Relaxed structures from a DFT study of Cu on Al's site in Al2O3 (R-3c)

They can include metastable forms and reference structures, such as a clean host or a free molecule. Learned potentials proposed many of the starting structures, and made any amorphous part.

A periodic cell (Al75CuO114, charge +2), relaxed in r2SCAN:
190
Lattice="7.1392 9.6176 4.3319 11.8987 -1.3739 -4.3319 -4.7595 10.9915 -4.3319" pbc="T T T"
O 7.897 8.112 -7.547
O 5.46 9.714 -7.545
O 8.063 11.026 -7.547
Cu 7.139 9.618 -6.658
Al 7.145 6.826 -6.261
Al 4.719 11.008 -6.261
Al 9.553 11.02 -6.263
O 8.788 4.239 -5.418
O 6.217 5.491 -5.413
O 10.974 5.5 -5.415
O 4.032 6.764 -5.415
O 8.785 6.757 -5.411
O 6.432 8.334 -5.372
O 1.657 8.355 -5.415
O 11.164 8.353 -5.416
O 3.839 9.623 -5.411
O 8.603 9.647 -5.375
O 1.657 10.88 -5.418
O 6.381 10.874 -5.372
O 11.173 10.882 -5.414
O 4.027 12.48 -5.413
O 8.794 12.474 -5.411
O 6.222 13.736 -5.416
O 10.973 13.734 -5.418
O 8.787 14.997 -5.415
Al 7.14 4.117 -4.568
Al 11.899 4.131 -4.576
Al 0.008 8.239 -4.577
Al 2.374 12.368 -4.568
Al 11.903 12.369 -4.568
Al 9.511 16.483 -4.577
Al 9.541 8.192 -4.548
Al 4.704 8.25 -4.548
Al 7.174 12.411 -4.548
Al 11.872 1.4 -4.108
Al 4.758 5.488 -4.094
Al 9.519 5.48 -4.084
Al -2.343 9.628 -4.108
Al 2.366 9.626 -4.084
Al 11.906 9.62 -4.094
Al 4.753 13.744 -4.094
Al 9.533 13.748 -4.083
Al 11.89 17.825 -4.107
Al 7.139 9.618 -3.994
O 8.075 -0.019 -3.254
O 7.869 2.853 -3.25
O 5.501 6.992 -3.269
O -1.457 8.248 -3.25
O 10.232 9.512 -3.27
O 5.684 12.348 -3.268
O 0.916 12.369 -3.25
O -1.673 13.627 -3.254
O 12.633 13.632 -3.25
O 15.018 15.245 -3.254
O 10.244 1.25 -3.24
O 12.624 2.858 -3.25
O 5.684 4.123 -3.248
O 10.442 4.116 -3.248
O 3.113 5.388 -3.247
O 7.87 5.38 -3.246
O 12.627 5.382 -3.249
O 0.728 6.984 -3.248
O 10.245 6.974 -3.242
O 3.297 8.249 -3.241
O 8.064 8.236 -3.239
O 12.816 8.245 -3.247
O 0.723 9.508 -3.249
O 5.48 9.507 -3.238
O -1.66 11.114 -3.241
O 3.104 11.104 -3.246
O 7.874 11.11 -3.238
O 12.625 11.104 -3.249
O 10.444 12.369 -3.247
O 3.108 13.626 -3.248
O 7.876 13.629 -3.242
O 5.49 15.219 -3.248
O 10.253 15.229 -3.249
O 8.064 16.488 -3.249
O 12.834 16.49 -3.24
O 10.251 17.747 -3.249
Al 4.763 2.75 -2.411
Al 9.517 2.752 -2.407
Al 14.271 2.763 -2.406
Al -2.363 6.869 -2.405
Al 2.376 6.869 -2.404
Al 7.143 6.858 -2.392
Al 11.901 6.867 -2.404
Al 0.005 10.992 -2.407
Al 4.747 10.993 -2.392
Al 9.528 11.001 -2.392
Al 14.275 10.994 -2.411
Al 2.379 15.11 -2.411
Al 7.141 15.117 -2.404
Al 11.896 15.109 -2.406
Al 9.51 19.222 -2.406
Al 4.767 -0.003 -1.932
Al 2.382 4.124 -1.923
Al 7.141 4.118 -1.923
Al 11.896 4.128 -1.926
Al 0.007 8.243 -1.925
Al 4.757 8.249 -1.905
Al 9.516 8.238 -1.905
Al 14.277 8.245 -1.923
Al 2.376 12.366 -1.924
Al 7.146 12.365 -1.904
Al 11.902 12.369 -1.923
Al 16.658 12.374 -1.932
Al -0.007 16.482 -1.932
Al 4.76 16.485 -1.923
Al 9.516 16.481 -1.925
O 4.04 1.483 -1.088
O 1.455 2.737 -1.075
O 6.218 2.748 -1.084
O -0.73 4.013 -1.083
O 4.03 4.007 -1.081
O 8.792 4.008 -1.08
O 1.652 5.606 -1.082
O 6.408 5.607 -1.086
O 11.168 5.609 -1.08
O 15.929 5.605 -1.083
O 3.842 6.869 -1.087
O 8.595 6.866 -1.076
O 13.357 6.871 -1.082
O 1.653 8.133 -1.08
O 6.411 8.133 -1.082
O 11.168 8.137 -1.087
O 15.941 8.135 -1.074
O 4.029 9.733 -1.076
O 8.789 9.729 -1.082
O 13.553 9.73 -1.081
O 1.454 10.991 -1.083
O 6.218 10.991 -1.082
O 10.979 10.99 -1.086
O 15.734 11.001 -1.087
O 4.031 12.258 -1.085
O 8.794 12.254 -1.076
O 13.55 12.254 -1.084
O 6.408 13.848 -1.087
O 1.651 13.851 -1.084
O 11.171 13.854 -1.082
O 3.835 15.117 -1.082
O 8.597 15.111 -1.08
O 1.644 16.37 -1.087
O 6.409 16.376 -1.082
O 4.022 17.981 -1.076
O 6.22 19.235 -1.083
Al 2.403 1.366 -0.275
Al 16.654 9.642 -0.275
Al 2.361 17.847 -0.275
Al 4.758 5.494 -0.242
Al 9.52 5.493 -0.238
Al 2.377 9.619 -0.237
Al 7.139 9.618 -0.235
Al 11.901 9.617 -0.242
Al 4.759 13.743 -0.242
Al 9.522 13.742 -0.238
Al 4.765 2.751 0.233
Al 2.378 6.872 0.242
Al 7.138 6.869 0.246
Al 11.898 6.867 0.242
Al 4.759 10.993 0.247
Al 9.52 10.991 0.246
Al 14.273 10.995 0.233
Al 2.379 15.107 0.232
Al 7.143 15.115 0.242
O 5.485 4.232 1.082
O 3.3 5.498 1.081
O 8.059 5.497 1.088
O 5.489 6.757 1.086
O 10.246 6.756 1.086
O 3.109 8.357 1.085
O 7.868 8.355 1.088
O 12.627 8.352 1.081
O 5.681 9.619 1.089
O 10.442 9.619 1.085
O 3.11 10.882 1.088
O 7.869 10.88 1.089
O 12.631 10.878 1.082
O 5.487 12.478 1.086
O 10.249 12.475 1.087
O 3.301 13.744 1.082
O 8.063 13.738 1.085
O 5.492 15.003 1.08
Al 4.758 8.243 1.917
Al 9.52 8.243 1.917
Al 7.139 12.368 1.917
Al 7.139 9.618 2.404
O 6.22 8.248 3.263
O 8.785 9.506 3.263
O 6.413 11.099 3.263

A periodic cell (Al75CuO114, charge -1, atomic moments summing to 1 μB), relaxed in r2SCAN:
190
Lattice="7.1392 9.6176 4.3319 11.8987 -1.3739 -4.3319 -4.7595 10.9915 -4.3319" pbc="T T T"
O 7.899 8.054 -7.604
O 5.318 9.741 -7.62
O 8.164 11.118 -7.615
Cu 7.132 9.624 -6.828
Al 4.772 10.966 -6.272
Al 9.491 10.973 -6.252
Al 7.136 6.905 -6.244
O 8.79 4.229 -5.411
O 6.214 5.492 -5.415
O 10.979 5.493 -5.414
O 4.018 6.755 -5.406
O 8.798 6.755 -5.408
O 1.642 8.355 -5.413
O 11.182 8.35 -5.403
O 3.824 9.613 -5.407
O 1.64 10.88 -5.409
O 6.389 10.896 -5.391
O 11.176 10.882 -5.415
O 4.032 12.472 -5.42
O 8.794 12.487 -5.409
O 6.219 13.74 -5.412
O 10.981 13.748 -5.408
O 8.789 15.006 -5.415
O 6.396 8.272 -5.307
O 8.681 9.637 -5.307
Al 7.137 4.128 -4.574
Al 11.898 4.123 -4.57
Al -0.003 8.245 -4.569
Al 4.754 8.239 -4.557
Al 9.532 8.241 -4.553
Al 2.385 12.361 -4.576
Al 7.142 12.359 -4.572
Al 11.895 12.365 -4.575
Al 9.511 16.486 -4.57
Al 7.151 9.598 -4.156
Al 11.903 1.38 -4.088
Al 4.759 5.496 -4.09
Al 9.516 5.497 -4.091
Al -2.376 9.625 -4.086
Al 2.379 9.619 -4.091
Al 11.899 9.622 -4.09
Al 4.76 13.735 -4.096
Al 9.517 13.737 -4.092
Al 11.877 17.859 -4.09
O 10.246 1.265 -3.253
O 12.63 2.877 -3.252
O 10.221 17.741 -3.251
O 8.013 0.029 -3.245
O 7.866 2.866 -3.249
O 5.68 4.121 -3.248
O 10.437 4.124 -3.248
O 3.105 5.386 -3.25
O 7.866 5.387 -3.245
O 12.626 5.391 -3.248
O 0.729 6.98 -3.248
O 5.469 6.962 -3.213
O 10.253 6.973 -3.242
O -1.452 8.241 -3.249
O 3.295 8.244 -3.243
O 8.073 8.239 -3.224
O 12.82 8.245 -3.249
O 0.73 9.508 -3.246
O 5.489 9.502 -3.24
O 10.276 9.498 -3.21
O -1.643 11.102 -3.245
O 3.112 11.103 -3.246
O 7.859 11.104 -3.242
O 12.629 11.107 -3.249
O 0.931 12.365 -3.248
O 5.678 12.371 -3.241
O 10.438 12.363 -3.246
O 3.111 13.629 -3.25
O 7.867 13.631 -3.247
O 12.622 13.628 -3.247
O -1.6 13.652 -3.243
O 5.485 15.222 -3.249
O 10.244 15.222 -3.246
O 15.003 15.205 -3.243
O 8.05 16.484 -3.248
O 12.811 16.491 -3.246
Al 9.519 2.74 -2.407
Al 14.284 2.74 -2.408
Al 4.757 2.751 -2.403
Al -2.388 6.874 -2.404
Al 2.379 6.871 -2.404
Al 7.136 6.875 -2.404
Al 11.898 6.871 -2.402
Al -0.002 10.996 -2.401
Al 4.767 10.985 -2.41
Al 9.511 10.985 -2.411
Al 14.276 10.993 -2.404
Al 2.382 15.113 -2.402
Al 7.135 15.11 -2.405
Al 11.9 15.119 -2.402
Al 9.517 19.242 -2.407
Al 4.754 0.005 -1.923
Al 2.383 4.132 -1.932
Al 7.139 4.125 -1.926
Al 11.899 4.12 -1.927
Al -0.001 8.245 -1.925
Al 4.762 8.246 -1.922
Al 9.514 8.244 -1.917
Al 14.265 8.245 -1.933
Al 2.383 12.366 -1.927
Al 7.139 12.36 -1.929
Al 11.893 12.365 -1.926
Al 16.656 12.363 -1.923
Al 0.002 16.491 -1.923
Al 4.76 16.486 -1.926
Al 9.513 16.489 -1.926
O 4.031 1.492 -1.082
O 6.223 2.749 -1.082
O 1.465 2.77 -1.11
O -0.731 4.015 -1.083
O 4.036 4.019 -1.089
O 8.789 4.01 -1.083
O 1.649 5.613 -1.084
O 6.414 5.607 -1.075
O 11.168 5.604 -1.082
O 15.922 5.606 -1.082
O 3.834 6.873 -1.077
O 8.598 6.866 -1.073
O 13.35 6.868 -1.083
O 1.649 8.132 -1.084
O 6.409 8.131 -1.071
O 11.165 8.128 -1.074
O 15.903 8.131 -1.114
O 4.029 9.729 -1.08
O 8.79 9.732 -1.072
O 13.537 9.732 -1.089
O 1.463 10.993 -1.082
O 6.215 10.994 -1.075
O 10.972 10.995 -1.077
O 15.73 10.991 -1.084
O 4.032 12.254 -1.082
O 8.787 12.256 -1.081
O 13.545 12.259 -1.082
O 6.409 13.849 -1.083
O 11.165 13.849 -1.083
O 1.651 13.851 -1.082
O 3.838 15.112 -1.083
O 8.592 15.115 -1.084
O 1.652 16.379 -1.079
O 6.409 16.376 -1.081
O 4.035 17.966 -1.094
O 6.217 19.237 -1.081
Al 2.383 1.402 -0.233
Al 4.76 5.501 -0.238
Al 9.519 5.493 -0.238
Al 2.379 9.617 -0.242
Al 7.137 9.619 -0.235
Al 11.893 9.618 -0.238
Al 16.637 9.606 -0.24
Al 4.759 13.739 -0.239
Al 9.514 13.741 -0.243
Al 2.383 17.863 -0.233
Al 4.776 2.754 0.243
Al 2.38 6.869 0.242
Al 7.141 6.871 0.246
Al 11.895 6.872 0.243
Al 4.757 10.992 0.242
Al 9.515 10.996 0.243
Al 14.264 11.002 0.241
Al 2.376 15.112 0.245
Al 7.135 15.114 0.241
O 5.498 4.241 1.083
O 3.303 5.498 1.087
O 8.062 5.493 1.085
O 5.488 6.764 1.087
O 10.248 6.757 1.085
O 3.103 8.353 1.077
O 7.865 8.359 1.09
O 12.621 8.357 1.088
O 5.682 9.621 1.086
O 10.434 9.619 1.087
O 3.102 10.885 1.078
O 7.865 10.88 1.087
O 12.616 10.886 1.082
O 5.488 12.477 1.086
O 10.249 12.483 1.079
O 3.3 13.738 1.082
O 8.057 13.746 1.077
O 5.485 15.004 1.086
Al 9.514 8.243 1.932
Al 4.752 8.251 1.927
Al 7.143 12.369 1.929
Al 7.137 9.621 2.425
O 6.208 8.245 3.253
O 8.794 9.511 3.255
O 6.409 11.108 3.255

A periodic cell (Al75CuO114, charge +1, atomic moments summing to 0.9 μB), relaxed in r2SCAN:
190
Lattice="7.1392 9.6176 4.3319 11.8987 -1.3739 -4.3319 -4.7595 10.9915 -4.3319" pbc="T T T"
O 7.888 8.123 -7.552
O 5.413 9.726 -7.583
O 8.093 11.045 -7.57
Cu 7.138 9.621 -6.693
Al 4.724 10.99 -6.284
Al 9.541 11.002 -6.258
Al 7.138 6.847 -6.248
O 8.789 4.237 -5.419
O 6.217 5.492 -5.415
O 10.976 5.498 -5.413
O 4.031 6.762 -5.414
O 8.788 6.762 -5.411
O 6.423 8.32 -5.361
O 1.65 8.353 -5.413
O 11.171 8.353 -5.412
O 3.839 9.617 -5.415
O 8.632 9.64 -5.353
O 1.649 10.878 -5.416
O 6.396 10.864 -5.41
O 11.177 10.881 -5.415
O 4.032 12.469 -5.42
O 8.794 12.473 -5.413
O 6.224 13.729 -5.416
O 10.977 13.739 -5.417
O 8.789 14.999 -5.413
Al 7.14 4.118 -4.569
Al 11.901 4.127 -4.574
Al 0.002 8.24 -4.573
Al 4.725 8.245 -4.556
Al 9.542 8.213 -4.551
Al 2.378 12.362 -4.571
Al 7.171 12.394 -4.56
Al 11.902 12.368 -4.571
Al 9.511 16.486 -4.574
Al 11.883 1.391 -4.103
Al 4.758 5.49 -4.091
Al 9.518 5.486 -4.086
Al -2.349 9.631 -4.103
Al 2.372 9.622 -4.091
Al 11.904 9.621 -4.09
Al 4.756 13.738 -4.098
Al 9.531 13.744 -4.088
Al 11.882 17.845 -4.101
Al 7.152 9.602 -4.038
O 8.049 -0.005 -3.255
O 12.627 2.859 -3.25
O 3.11 5.386 -3.25
O 5.494 6.984 -3.256
O 0.727 9.507 -3.25
O 12.628 11.107 -3.25
O 5.685 12.343 -3.276
O 3.111 13.626 -3.252
O 15.013 15.25 -3.25
O 10.241 17.747 -3.251
O 10.245 1.253 -3.247
O 7.87 2.856 -3.249
O 5.683 4.121 -3.249
O 10.441 4.117 -3.25
O 7.869 5.38 -3.245
O 12.627 5.383 -3.248
O 0.727 6.982 -3.248
O 10.249 6.974 -3.244
O -1.462 8.25 -3.248
O 3.3 8.248 -3.246
O 8.068 8.232 -3.236
O 12.818 8.245 -3.25
O 5.489 9.507 -3.248
O 10.247 9.505 -3.249
O -1.653 11.109 -3.243
O 3.107 11.101 -3.247
O 7.869 11.105 -3.249
O 0.921 12.365 -3.248
O 10.443 12.367 -3.247
O -1.653 13.632 -3.248
O 7.873 13.626 -3.247
O 12.63 13.634 -3.249
O 5.487 15.216 -3.25
O 10.25 15.227 -3.249
O 8.058 16.485 -3.247
O 12.829 16.496 -3.242
Al 4.761 2.748 -2.408
Al 9.519 2.746 -2.409
Al 14.276 2.756 -2.406
Al -2.369 6.872 -2.402
Al 2.379 6.868 -2.406
Al 7.142 6.86 -2.396
Al 11.902 6.869 -2.404
Al 0.005 10.99 -2.404
Al 4.753 10.986 -2.4
Al 9.525 10.994 -2.4
Al 14.276 10.994 -2.408
Al 2.379 15.109 -2.408
Al 7.137 15.114 -2.407
Al 11.895 15.114 -2.405
Al 9.507 19.227 -2.407
Al 4.761 0.002 -1.93
Al 2.382 4.125 -1.926
Al 7.138 4.118 -1.923
Al 11.899 4.123 -1.927
Al 0.004 8.244 -1.925
Al 4.76 8.244 -1.914
Al 9.519 8.24 -1.91
Al 14.271 8.244 -1.928
Al 2.38 12.367 -1.925
Al 7.143 12.361 -1.916
Al 11.9 12.366 -1.923
Al 16.656 12.367 -1.928
Al -0.003 16.486 -1.93
Al 4.759 16.486 -1.922
Al 9.516 16.486 -1.927
O 4.033 1.485 -1.083
O 1.457 2.748 -1.083
O 6.22 2.745 -1.082
O -0.731 4.013 -1.083
O 4.031 4.008 -1.081
O 8.792 4.005 -1.084
O 1.651 5.608 -1.084
O 6.412 5.607 -1.082
O 11.168 5.604 -1.082
O 15.928 5.605 -1.082
O 3.84 6.869 -1.085
O 8.596 6.866 -1.074
O 13.354 6.869 -1.083
O 1.652 8.132 -1.085
O 6.412 8.13 -1.08
O 11.167 8.13 -1.08
O 15.924 8.131 -1.089
O 4.032 9.73 -1.08
O 8.789 9.73 -1.081
O 13.548 9.731 -1.084
O 1.459 10.991 -1.084
O 6.215 10.989 -1.084
O 10.975 10.991 -1.083
O 15.733 10.994 -1.085
O 4.035 12.256 -1.088
O 8.791 12.253 -1.081
O 13.549 12.256 -1.082
O 6.408 13.846 -1.09
O 1.652 13.851 -1.083
O 11.169 13.852 -1.084
O 3.835 15.118 -1.078
O 8.594 15.112 -1.085
O 1.646 16.374 -1.082
O 6.408 16.376 -1.082
O 4.02 17.981 -1.07
O 6.217 19.237 -1.082
Al 2.393 1.379 -0.258
Al 16.649 9.623 -0.265
Al 2.357 17.853 -0.267
Al 4.759 5.495 -0.242
Al 9.519 5.492 -0.238
Al 2.379 9.617 -0.241
Al 7.139 9.618 -0.238
Al 11.897 9.617 -0.242
Al 4.759 13.741 -0.241
Al 9.519 13.74 -0.241
Al 4.766 2.75 0.238
Al 2.379 6.871 0.24
Al 7.14 6.869 0.248
Al 11.895 6.867 0.243
Al 4.758 10.992 0.245
Al 9.519 10.993 0.245
Al 14.27 10.995 0.237
Al 2.378 15.112 0.238
Al 7.14 15.113 0.24
O 5.487 4.233 1.083
O 3.301 5.497 1.084
O 8.061 5.495 1.09
O 5.488 6.76 1.086
O 10.245 6.755 1.09
O 3.106 8.355 1.081
O 7.865 8.356 1.09
O 12.622 8.353 1.085
O 5.683 9.62 1.087
O 10.437 9.618 1.086
O 3.106 10.882 1.082
O 7.867 10.878 1.088
O 12.626 10.879 1.082
O 5.489 12.478 1.084
O 10.248 12.479 1.084
O 3.301 13.746 1.082
O 8.061 13.741 1.082
O 5.488 15.004 1.083
Al 4.754 8.246 1.919
Al 9.517 8.245 1.921
Al 7.141 12.368 1.919
Al 7.138 9.619 2.409
O 6.215 8.248 3.26
O 8.787 9.508 3.264
O 6.412 11.102 3.259

A periodic cell (Al31CuO48, charge +2), relaxed in HSE06:
80
Lattice="-4.7595 -8.2436 0 -9.5189 0 0 -4.7595 -2.7479 -8.6638" pbc="T T T"
Al -14.275 -8.252 -8.437
Al -9.55 -8.229 -8.435
Al -7.137 -4.169 -8.435
Al -11.858 -4.111 -8.436
O -13.337 -9.64 -7.588
O -15.945 -8.364 -7.592
O -11.177 -8.373 -7.574
O -8.794 -6.77 -7.583
O -13.538 -6.744 -7.59
O -10.973 -5.494 -7.585
O -6.197 -5.506 -7.574
O -8.776 -4.245 -7.583
O -11.171 -2.627 -7.576
O -8.618 -9.624 -7.525
O -13.531 -4.224 -7.524
O -6.392 -2.664 -7.524
Al -11.877 -6.868 -6.739
Al -7.15 -6.867 -6.739
Al -9.516 -2.774 -6.739
Cu -4.754 -2.756 -6.625
Al -16.612 -9.589 -6.269
Al -11.946 -9.604 -6.266
Al -14.267 -5.559 -6.266
Al -9.515 -5.503 -6.261
O -10.262 -9.766 -5.395
O -14.998 -9.736 -5.422
O -12.63 -8.135 -5.419
O -7.857 -8.143 -5.415
O -15.198 -6.884 -5.419
O -10.433 -6.882 -5.415
O -12.63 -5.62 -5.414
O -7.861 -5.61 -5.416
O -10.251 -4.02 -5.416
O -5.447 -4.016 -5.397
O -12.839 -2.721 -5.397
O -8.059 -2.748 -5.415
Al -14.275 -8.252 -4.559
Al -9.475 -8.202 -4.551
Al -11.872 -4.188 -4.55
Al -7.199 -4.12 -4.551
Al -11.901 -6.895 -4.092
Al -7.118 -6.873 -4.093
Al -9.528 -2.743 -4.092
Al -4.757 -2.753 -3.968
O -10.958 -8.274 -3.279
O -6.395 -5.367 -3.278
O -11.192 -2.87 -3.278
O -6.208 -8.246 -3.243
O -13.544 -6.994 -3.242
O -8.771 -6.985 -3.244
O -11.172 -5.406 -3.243
O -8.603 -4.117 -3.245
O -3.83 -4.141 -3.24
O -6.419 -2.866 -3.238
O -8.793 -1.267 -3.243
O -4.015 -1.261 -3.238
Al -9.515 -5.503 -2.417
Al -4.758 -5.517 -2.406
Al -7.147 -1.372 -2.407
Al -2.36 -1.377 -2.406
Al -14.275 -8.251 -1.919
Al -9.497 -8.256 -1.91
Al -11.907 -4.143 -1.909
Al -7.141 -4.113 -1.911
O -12.621 -8.361 -1.075
O -7.843 -8.366 -1.06
O -10.23 -6.771 -1.089
O -5.489 -6.766 -1.074
O -12.83 -5.522 -1.061
O -8.06 -5.491 -1.088
O -10.253 -4.251 -1.089
O -5.488 -4.242 -1.084
O -7.873 -2.624 -1.063
O -3.103 -2.649 -1.084
O -10.435 -1.386 -1.074
O -5.676 -1.379 -1.084
Al -11.868 -6.889 -0.277
Al -7.137 -6.849 -0.276
Al -9.538 -2.772 -0.277
Al -4.756 -2.756 -0.24

A periodic cell (Al31CuO48, charge +1, net moment 1 μB), relaxed in HSE06:
80
Lattice="-4.7595 -8.2436 0 -9.5189 0 0 -4.7595 -2.7479 -8.6638" pbc="T T T"
Al -14.28 -8.242 -8.435
Al -9.538 -8.233 -8.433
Al -11.867 -4.104 -8.44
Al -7.147 -4.136 -8.433
O -13.367 -9.616 -7.591
O -8.584 -9.593 -7.562
O -15.932 -8.353 -7.587
O -11.178 -8.358 -7.585
O -8.793 -6.758 -7.586
O -13.546 -6.729 -7.59
O -10.979 -5.488 -7.587
O -6.207 -5.493 -7.579
O -8.793 -4.237 -7.588
O -11.171 -2.628 -7.579
O -6.47 -2.637 -7.583
O -13.538 -4.208 -7.543
Al -11.887 -6.866 -6.744
Al -7.144 -6.866 -6.743
Al -9.521 -2.758 -6.74
Cu -4.76 -2.747 -6.673
Al -16.636 -9.608 -6.259
Al -11.938 -9.617 -6.294
Al -14.275 -5.524 -6.256
Al -9.515 -5.496 -6.264
O -10.247 -9.764 -5.44
O -15 -9.733 -5.417
O -12.626 -8.136 -5.428
O -7.859 -8.134 -5.417
O -15.197 -6.876 -5.418
O -10.434 -6.878 -5.423
O -12.627 -5.614 -5.416
O -7.861 -5.606 -5.418
O -10.243 -4.016 -5.415
O -5.465 -4.027 -5.387
O -12.792 -2.727 -5.359
O -8.061 -2.745 -5.418
Al -14.273 -8.249 -4.57
Al -9.483 -8.213 -4.566
Al -11.875 -4.156 -4.559
Al -7.172 -4.117 -4.561
Al -11.898 -6.882 -4.1
Al -7.123 -6.868 -4.094
Al -9.522 -2.743 -4.093
Al -4.741 -2.763 -4.032
O -10.964 -8.267 -3.284
O -13.544 -6.988 -3.251
O -8.779 -6.981 -3.254
O -11.166 -5.396 -3.252
O -6.402 -5.373 -3.263
O -4.026 -1.259 -3.254
O -6.21 -8.244 -3.25
O -8.595 -4.117 -3.247
O -3.827 -4.135 -3.239
O -11.17 -2.867 -3.249
O -6.407 -2.86 -3.248
O -8.79 -1.263 -3.249
Al -9.516 -5.5 -2.416
Al -4.756 -5.507 -2.407
Al -7.142 -1.373 -2.415
Al -2.37 -1.373 -2.411
Al -14.275 -8.246 -1.925
Al -9.511 -8.249 -1.927
Al -11.903 -4.131 -1.919
Al -7.139 -4.117 -1.917
O -12.62 -8.355 -1.083
O -7.866 -8.361 -1.091
O -10.244 -6.765 -1.096
O -5.486 -6.761 -1.083
O -12.825 -5.505 -1.075
O -8.063 -5.492 -1.087
O -10.251 -4.243 -1.087
O -5.488 -4.235 -1.086
O -7.876 -2.624 -1.071
O -3.107 -2.64 -1.086
O -10.438 -1.374 -1.079
O -5.681 -1.376 -1.091
Al -11.884 -6.873 -0.259
Al -7.141 -6.867 -0.267
Al -9.542 -2.758 -0.27
Al -4.757 -2.75 -0.243

A periodic cell (Al31CuO48, net moment 2 μB), relaxed in HSE06:
80
Lattice="-4.7595 -8.2436 0 -9.5189 0 0 -4.7595 -2.7479 -8.6638" pbc="T T T"
Al -14.275 -8.245 -8.425
Al -9.519 -8.235 -8.428
Al -11.886 -4.126 -8.428
Al -7.144 -4.13 -8.428
O -13.364 -9.617 -7.585
O -8.559 -9.571 -7.591
O -11.162 -8.361 -7.58
O -15.919 -8.347 -7.586
O -13.544 -6.769 -7.586
O -8.785 -6.752 -7.584
O -10.97 -5.503 -7.584
O -6.212 -5.49 -7.58
O -13.522 -4.29 -7.591
O -8.794 -4.234 -7.583
O -11.175 -2.638 -7.581
O -6.468 -2.63 -7.592
Al -11.896 -6.876 -6.743
Al -7.133 -6.869 -6.743
Cu -4.757 -2.75 -6.726
Al -9.52 -2.747 -6.742
Al -16.654 -9.61 -6.265
Al -11.905 -9.621 -6.265
Al -14.269 -5.503 -6.265
Al -9.516 -5.497 -6.261
O -15.005 -9.732 -5.416
O -10.272 -9.72 -5.382
O -12.626 -8.134 -5.415
O -7.867 -8.129 -5.415
O -15.198 -6.871 -5.416
O -10.438 -6.87 -5.417
O -12.62 -5.612 -5.414
O -7.865 -5.609 -5.418
O -10.246 -4.013 -5.417
O -5.482 -4.041 -5.383
O -8.063 -2.753 -5.415
O -12.797 -2.731 -5.383
Al -14.276 -8.245 -4.577
Al -9.511 -8.232 -4.567
Al -11.889 -4.135 -4.567
Al -7.152 -4.124 -4.567
Al -11.898 -6.876 -4.093
Al -7.132 -6.87 -4.093
Al -9.52 -2.746 -4.094
Al -4.757 -2.749 -4.089
O -8.787 -6.981 -3.254
O -11.167 -5.386 -3.254
O -8.596 -4.124 -3.254
O -10.975 -8.243 -3.245
O -6.213 -8.244 -3.25
O -13.547 -6.984 -3.249
O -6.41 -5.387 -3.246
O -3.83 -4.124 -3.247
O -11.165 -2.86 -3.245
O -6.41 -2.864 -3.247
O -8.79 -1.262 -3.25
O -4.03 -1.259 -3.247
Al -9.517 -5.497 -2.412
Al -4.754 -5.498 -2.411
Al -7.14 -1.378 -2.411
Al -2.379 -1.372 -2.411
Al -14.276 -8.245 -1.924
Al -9.519 -8.247 -1.926
Al -11.897 -4.12 -1.926
Al -7.134 -4.124 -1.926
O -12.627 -8.36 -1.077
O -7.869 -8.357 -1.094
O -10.245 -6.759 -1.088
O -5.484 -6.761 -1.078
O -12.817 -5.494 -1.094
O -8.06 -5.497 -1.088
O -10.244 -4.237 -1.088
O -5.484 -4.237 -1.083
O -7.865 -2.642 -1.095
O -3.106 -2.636 -1.083
O -10.44 -1.373 -1.078
O -5.681 -1.376 -1.083
Al -11.894 -6.866 -0.25
Al -7.143 -6.871 -0.251
Al -9.514 -2.755 -0.25
Al -4.757 -2.749 -0.241

A periodic cell (Al31CuO48, charge -1, net moment 1 μB), relaxed in HSE06:
80
Lattice="-4.7595 -8.2436 0 -9.5189 0 0 -4.7595 -2.7479 -8.6638" pbc="T T T"
Al -14.274 -8.236 -8.42
Al -9.511 -8.238 -8.421
Al -11.892 -4.122 -8.423
Al -7.155 -4.123 -8.426
O -13.389 -9.597 -7.58
O -8.499 -9.503 -7.62
O -11.166 -8.356 -7.584
O -15.889 -8.332 -7.578
O -13.543 -6.771 -7.582
O -8.783 -6.741 -7.584
O -10.973 -5.504 -7.583
O -6.22 -5.49 -7.579
O -13.517 -4.306 -7.61
O -8.809 -4.236 -7.586
O -11.168 -2.64 -7.579
O -6.571 -2.624 -7.623
Cu -4.764 -2.745 -6.831
Al -11.902 -6.878 -6.741
Al -7.127 -6.876 -6.739
Al -9.519 -2.739 -6.74
Al -16.682 -9.634 -6.256
Al -11.882 -9.642 -6.271
Al -14.274 -5.468 -6.252
Al -9.515 -5.497 -6.259
O -15.004 -9.734 -5.412
O -10.263 -9.714 -5.399
O -12.623 -8.139 -5.417
O -7.863 -8.127 -5.41
O -15.196 -6.871 -5.411
O -10.438 -6.872 -5.417
O -12.616 -5.617 -5.41
O -7.867 -5.612 -5.412
O -10.236 -4.017 -5.41
O -8.067 -2.753 -5.408
O -5.496 -4.094 -5.32
O -12.737 -2.732 -5.317
Al -14.275 -8.248 -4.583
Al -9.516 -8.25 -4.577
Al -11.883 -4.127 -4.562
Al -7.138 -4.129 -4.562
Al -4.75 -2.763 -4.163
Al -11.896 -6.873 -4.096
Al -7.137 -6.875 -4.093
Al -9.514 -2.748 -4.092
O -6.211 -8.247 -3.251
O -13.549 -6.985 -3.251
O -8.794 -6.979 -3.256
O -11.158 -5.386 -3.254
O -4.041 -1.263 -3.253
O -10.983 -8.24 -3.241
O -6.421 -5.406 -3.217
O -8.593 -4.128 -3.25
O -3.822 -4.121 -3.241
O -11.14 -2.864 -3.214
O -6.405 -2.867 -3.243
O -8.787 -1.261 -3.249
Al -9.515 -5.498 -2.404
Al -4.748 -5.491 -2.41
Al -7.136 -1.386 -2.412
Al -2.389 -1.372 -2.416
Al -14.276 -8.247 -1.919
Al -9.529 -8.249 -1.94
Al -11.895 -4.115 -1.929
Al -7.131 -4.13 -1.927
O -12.624 -8.357 -1.078
O -7.888 -8.359 -1.12
O -10.251 -6.758 -1.092
O -5.478 -6.763 -1.076
O -12.811 -5.483 -1.109
O -8.062 -5.501 -1.084
O -10.243 -4.232 -1.083
O -5.482 -4.237 -1.079
O -7.863 -2.647 -1.102
O -3.111 -2.633 -1.081
O -10.444 -1.371 -1.077
O -5.685 -1.377 -1.083
Al -7.153 -6.886 -0.245
Al -11.895 -6.848 -0.235
Al -9.509 -2.748 -0.236
Al -4.762 -2.749 -0.24
